Relaxed structures from a DFT study of interstitial Li in GaN (P63mc)

They can include metastable forms, forms that only their symmetry keeps from distorting, and reference structures, such as a clean host or a free molecule. Many lattices were held, and may come from another functional.

A supercell with the defect (36 Ga, 1 Li and 36 N atoms, charge +1), relaxed in r2SCAN:
73
Lattice="9.567 0 0 4.7835 8.2853 0 0 0 10.3854" pbc="T T T"
Ga 6.381 1.85 0.002
Ga 4.788 4.606 0.003
Ga 7.973 4.606 0.003
Ga 6.381 7.365 0.003
Ga 9.564 7.364 0.002
Ga 12.764 7.364 0.002
Li 1.595 2.762 1.21
N 3.16 1.854 1.94
N 9.59 1.854 1.94
N 11.159 4.57 1.94
N 6.375 1.841 1.954
N 4.794 4.608 1.958
N 7.956 4.608 1.958
N 6.375 7.346 1.958
N 9.563 7.361 1.954
N 12.755 7.361 1.954
Ga 4.777 0.92 2.594
Ga 7.973 0.92 2.594
Ga 6.375 3.681 2.606
Ga 4.781 6.441 2.606
Ga 7.969 6.441 2.607
Ga 11.159 6.437 2.594
Ga 1.592 0.847 2.657
Ga 3.247 3.715 2.657
Ga 9.503 3.715 2.657
N 4.781 0.926 4.545
N 7.98 0.926 4.544
N 11.164 6.44 4.544
N 1.597 0.918 4.581
N 3.196 3.687 4.581
N 6.381 3.688 4.557
N 9.565 3.687 4.581
N 4.789 6.445 4.557
N 7.972 6.444 4.557
Ga 3.196 1.841 5.209
Ga 6.381 1.846 5.182
Ga 9.565 1.841 5.208
Ga 4.795 4.611 5.215
Ga 7.966 4.611 5.215
Ga 11.164 4.61 5.209
Ga 6.381 7.356 5.215
Ga 9.568 7.366 5.182
Ga 12.761 7.366 5.182
N 6.375 1.843 7.135
N 9.561 7.36 7.135
N 12.757 7.36 7.135
N 3.188 1.838 7.162
N 9.563 1.838 7.162
N 4.781 4.601 7.165
N 7.969 4.601 7.165
N 11.159 4.602 7.162
N 6.375 7.362 7.165
Ga 1.592 0.917 7.791
Ga 4.793 0.911 7.759
Ga 7.958 0.911 7.759
Ga 3.187 3.681 7.791
Ga 6.375 3.678 7.793
Ga 9.563 3.681 7.791
Ga 4.779 6.443 7.793
Ga 7.971 6.443 7.793
Ga 11.159 6.456 7.76
N 4.822 0.902 9.72
N 7.94 0.902 9.72
N 6.381 3.683 9.75
N 4.785 6.447 9.75
N 7.976 6.447 9.75
N 11.164 6.487 9.72
N 1.597 0.937 9.764
N 3.179 3.677 9.764
N 9.582 3.677 9.764
Ga 3.269 1.798 10.315
Ga 9.492 1.799 10.315
Ga 11.164 4.695 10.315

A supercell with the defect (96 Ga, 1 Li and 96 N atoms, charge +1), relaxed in r2SCAN:
193
Lattice="12.756 0 0 6.378 11.047 0 0 0 15.5782" pbc="T T T"
Ga 6.397 1.845 -0.001
Ga 9.549 1.845 -0.001
Ga 4.788 4.606 0.001
Ga 11.159 4.606 0.001
Ga 12.745 7.38 -0.001
Ga 15.957 7.38 -0.001
Ga 7.973 10.123 0.001
Ga 11.169 10.109 -0.001
Ga 17.533 10.109 -0.001
Li 1.593 2.76 1.202
N 3.161 1.857 1.938
N 12.783 1.856 1.937
N 14.35 4.57 1.938
N 6.372 1.842 1.954
N 9.572 1.842 1.954
N 4.801 4.613 1.958
N 7.972 4.604 1.954
N 11.143 4.613 1.958
N 6.379 7.363 1.954
N 9.565 7.363 1.954
N 12.756 7.359 1.954
N 15.943 7.359 1.954
N 7.972 10.104 1.958
N 11.157 10.129 1.954
N 14.35 10.126 1.953
N 17.543 10.129 1.954
Ga 4.779 0.922 2.595
Ga 7.972 0.918 2.598
Ga 11.165 0.922 2.595
Ga 6.39 3.682 2.603
Ga 9.554 3.682 2.602
Ga 7.972 6.443 2.6
Ga 14.35 6.439 2.595
Ga 4.79 6.454 2.602
Ga 11.154 6.454 2.602
Ga 6.372 9.194 2.603
Ga 9.572 9.194 2.603
Ga 12.758 9.206 2.598
Ga 15.942 9.206 2.598
Ga 1.594 0.845 2.655
Ga 3.252 3.718 2.655
Ga 12.691 3.719 2.655
N 4.779 0.924 4.547
N 11.168 0.924 4.547
N 14.351 6.438 4.547
N 1.595 0.915 4.578
N 7.973 0.922 4.551
N 3.195 3.685 4.578
N 6.379 3.683 4.555
N 9.568 3.683 4.555
N 12.752 3.685 4.578
N 4.785 6.444 4.555
N 7.973 6.444 4.554
N 11.162 6.444 4.555
N 6.379 9.206 4.555
N 9.568 9.206 4.556
N 12.756 9.206 4.551
N 15.947 9.206 4.551
Ga 3.195 1.839 5.212
Ga 6.379 1.841 5.195
Ga 9.568 1.841 5.195
Ga 12.752 1.839 5.212
Ga 4.796 4.61 5.213
Ga 7.973 4.604 5.199
Ga 11.15 4.61 5.213
Ga 14.351 4.609 5.212
Ga 6.38 7.364 5.199
Ga 9.567 7.364 5.199
Ga 12.757 7.365 5.195
Ga 15.946 7.365 5.195
Ga 7.973 10.113 5.213
Ga 11.163 10.127 5.195
Ga 14.351 10.127 5.192
Ga 17.54 10.127 5.195
N 6.376 1.841 7.149
N 9.568 1.84 7.149
N 12.756 7.363 7.149
N 15.944 7.363 7.148
N 11.16 10.127 7.149
N 14.35 10.126 7.145
N 17.54 10.127 7.149
N 3.188 1.841 7.16
N 12.756 1.841 7.16
N 4.784 4.603 7.16
N 7.972 4.603 7.152
N 11.16 4.603 7.16
N 14.35 4.602 7.16
N 6.378 7.364 7.152
N 9.566 7.364 7.152
N 7.972 10.125 7.16
Ga 1.594 0.919 7.8
Ga 4.785 0.919 7.794
Ga 7.972 0.919 7.785
Ga 11.159 0.919 7.794
Ga 3.19 3.682 7.8
Ga 6.38 3.681 7.794
Ga 9.564 3.681 7.794
Ga 12.754 3.682 7.8
Ga 4.783 6.446 7.794
Ga 7.972 6.443 7.793
Ga 11.16 6.446 7.794
Ga 14.35 6.446 7.794
Ga 6.376 9.204 7.794
Ga 9.568 9.204 7.794
Ga 12.756 9.206 7.785
Ga 15.943 9.206 7.785
N 7.973 0.921 9.74
N 6.379 3.684 9.748
N 9.567 3.684 9.748
N 4.785 6.445 9.748
N 7.973 6.445 9.749
N 11.161 6.445 9.748
N 14.351 6.445 9.75
N 6.38 9.206 9.748
N 9.567 9.206 9.748
N 12.757 9.207 9.74
N 15.945 9.207 9.74
N 1.595 0.922 9.755
N 4.784 0.921 9.75
N 11.162 0.921 9.75
N 3.189 3.683 9.755
N 12.757 3.683 9.755
Ga 3.191 1.841 10.388
Ga 6.382 1.843 10.379
Ga 9.564 1.843 10.379
Ga 12.756 1.841 10.388
Ga 4.785 4.605 10.387
Ga 7.973 4.605 10.386
Ga 11.161 4.605 10.387
Ga 14.351 4.605 10.388
Ga 6.379 7.365 10.386
Ga 9.567 7.365 10.386
Ga 12.754 7.368 10.379
Ga 15.948 7.368 10.379
Ga 7.973 10.126 10.387
Ga 11.163 10.124 10.379
Ga 14.351 10.127 10.379
Ga 17.539 10.123 10.379
N 6.382 1.844 12.335
N 9.56 1.844 12.335
N 4.782 4.602 12.347
N 7.971 4.603 12.344
N 11.161 4.602 12.347
N 6.377 7.364 12.344
N 9.565 7.364 12.344
N 12.75 7.368 12.335
N 15.949 7.368 12.335
N 7.972 10.127 12.347
N 11.161 10.12 12.335
N 14.349 10.126 12.338
N 17.538 10.12 12.335
N 3.191 1.839 12.353
N 12.752 1.839 12.353
N 14.349 4.606 12.352
Ga 1.594 0.918 12.977
Ga 4.798 0.911 12.951
Ga 7.971 0.919 12.974
Ga 11.145 0.911 12.951
Ga 3.19 3.683 12.977
Ga 6.379 3.682 12.978
Ga 9.564 3.682 12.978
Ga 12.753 3.683 12.977
Ga 4.784 6.445 12.978
Ga 7.972 6.444 12.98
Ga 11.159 6.445 12.978
Ga 14.349 6.462 12.951
Ga 6.376 9.204 12.978
Ga 9.567 9.204 12.978
Ga 12.756 9.206 12.974
Ga 15.943 9.206 12.974
N 4.828 0.895 14.914
N 7.973 0.918 14.933
N 11.118 0.896 14.914
N 6.376 3.682 14.938
N 9.57 3.682 14.938
N 4.782 6.443 14.938
N 7.973 6.445 14.937
N 11.164 6.443 14.938
N 14.351 6.495 14.914
N 6.379 9.209 14.938
N 9.567 9.209 14.938
N 12.759 9.208 14.933
N 15.943 9.208 14.933
N 1.595 0.936 14.955
N 3.177 3.675 14.955
N 12.77 3.675 14.955
Ga 3.273 1.794 15.505
Ga 12.673 1.793 15.504
Ga 14.351 4.7 15.505
Ga 7.973 4.606 15.576
Ga 6.381 7.364 15.576
Ga 9.565 7.364 15.576
Ga 14.351 10.127 15.575

A supercell with the defect (36 Ga, 1 Li and 36 N atoms, charge +1), relaxed in HSE06 with r2SCAN's correction to the forces for the k-mesh:
73
Lattice="9.5511 0 0 4.7755 8.2715 0 0 0 10.3603" pbc="T T T"
Ga 6.37 1.846 0.001
Ga 4.779 4.598 0.003
Ga 7.96 4.598 0.003
Ga 6.37 7.352 0.002
Ga 9.548 7.352 0
Ga 12.742 7.352 0.001
Li 1.592 2.757 1.213
N 3.154 1.851 1.936
N 9.575 1.851 1.936
N 11.14 4.561 1.936
N 9.547 7.349 1.95
N 6.365 1.838 1.95
N 4.786 4.6 1.955
N 7.944 4.6 1.955
N 6.365 7.335 1.955
N 12.734 7.349 1.95
Ga 4.77 0.919 2.587
Ga 7.96 0.919 2.587
Ga 6.365 3.675 2.599
Ga 4.774 6.431 2.599
Ga 7.956 6.431 2.599
Ga 11.14 6.427 2.587
Ga 1.589 0.846 2.651
Ga 3.243 3.709 2.651
Ga 9.487 3.709 2.651
N 4.773 0.924 4.534
N 7.967 0.924 4.534
N 6.37 3.682 4.547
N 4.781 6.434 4.547
N 7.959 6.434 4.547
N 11.146 6.43 4.534
N 1.595 0.916 4.571
N 3.191 3.681 4.571
N 9.549 3.681 4.571
Ga 3.191 1.838 5.195
Ga 6.37 1.842 5.168
Ga 9.549 1.838 5.195
Ga 4.787 4.603 5.201
Ga 7.952 4.603 5.201
Ga 11.145 4.602 5.195
Ga 6.37 7.344 5.201
Ga 9.552 7.353 5.168
Ga 12.739 7.353 5.168
N 3.183 1.835 7.146
N 6.365 1.84 7.119
N 9.547 1.835 7.146
N 4.774 4.593 7.148
N 7.956 4.593 7.148
N 11.14 4.595 7.146
N 6.365 7.349 7.148
N 9.545 7.348 7.119
N 12.736 7.348 7.119
Ga 4.785 0.91 7.74
Ga 7.945 0.91 7.74
Ga 11.14 6.445 7.74
Ga 1.589 0.915 7.769
Ga 3.183 3.675 7.77
Ga 6.365 3.672 7.774
Ga 9.547 3.675 7.769
Ga 4.771 6.432 7.774
Ga 7.959 6.432 7.774
N 1.594 0.935 9.74
N 4.812 0.902 9.698
N 7.928 0.902 9.698
N 3.174 3.671 9.74
N 6.37 3.677 9.728
N 9.566 3.671 9.74
N 4.777 6.436 9.728
N 7.963 6.436 9.728
N 11.146 6.475 9.698
Ga 3.262 1.796 10.287
Ga 9.478 1.797 10.287
Ga 11.145 4.685 10.287

A supercell with the defect (36 Ga, 1 Li and 36 N atoms, charge +1), relaxed in PBEsol with r2SCAN's correction to the forces for the k-mesh:
73
Lattice="9.5416 0 0 4.7708 8.2633 0 0 0 10.3637" pbc="T T T"
Ga 6.364 1.845 0.003
Ga 4.775 4.594 0.004
Ga 7.952 4.594 0.004
Ga 6.364 7.346 0.003
Ga 9.538 7.344 0.003
Ga 12.731 7.344 0.003
Li 1.59 2.754 1.206
N 3.154 1.847 1.936
N 6.358 1.835 1.95
N 9.563 1.847 1.936
N 11.129 4.56 1.936
N 9.537 7.341 1.95
N 12.721 7.341 1.95
N 4.782 4.596 1.954
N 7.935 4.596 1.954
N 6.358 7.326 1.954
Ga 4.764 0.918 2.589
Ga 7.952 0.918 2.589
Ga 6.358 3.671 2.602
Ga 4.769 6.424 2.602
Ga 7.948 6.424 2.602
Ga 11.129 6.42 2.589
Ga 1.588 0.844 2.653
Ga 3.239 3.706 2.653
Ga 9.477 3.706 2.653
N 4.769 0.923 4.535
N 7.959 0.923 4.535
N 6.364 3.679 4.547
N 4.777 6.428 4.547
N 7.952 6.428 4.547
N 11.135 6.424 4.535
N 1.594 0.915 4.572
N 3.188 3.678 4.572
N 9.54 3.678 4.572
Ga 3.188 1.836 5.198
Ga 6.364 1.841 5.171
Ga 9.54 1.836 5.198
Ga 4.783 4.599 5.205
Ga 7.945 4.599 5.205
Ga 11.135 4.599 5.198
Ga 6.364 7.337 5.205
Ga 9.543 7.347 5.171
Ga 12.727 7.347 5.171
N 3.179 1.833 7.147
N 6.358 1.838 7.119
N 9.537 1.833 7.147
N 4.769 4.588 7.15
N 7.948 4.588 7.15
N 11.129 4.59 7.147
N 6.358 7.341 7.15
N 9.535 7.34 7.119
N 12.723 7.34 7.119
Ga 4.78 0.909 7.743
Ga 7.936 0.909 7.743
Ga 11.129 6.439 7.743
Ga 1.587 0.914 7.774
Ga 3.179 3.671 7.774
Ga 6.358 3.668 7.778
Ga 9.537 3.671 7.774
Ga 4.766 6.426 7.778
Ga 7.95 6.426 7.778
N 1.593 0.934 9.742
N 4.811 0.899 9.698
N 7.917 0.899 9.698
N 3.172 3.668 9.743
N 6.364 3.674 9.729
N 9.556 3.668 9.742
N 4.773 6.43 9.729
N 7.955 6.43 9.729
N 11.135 6.472 9.698
Ga 3.262 1.793 10.291
Ga 9.465 1.793 10.291
Ga 11.134 4.684 10.291
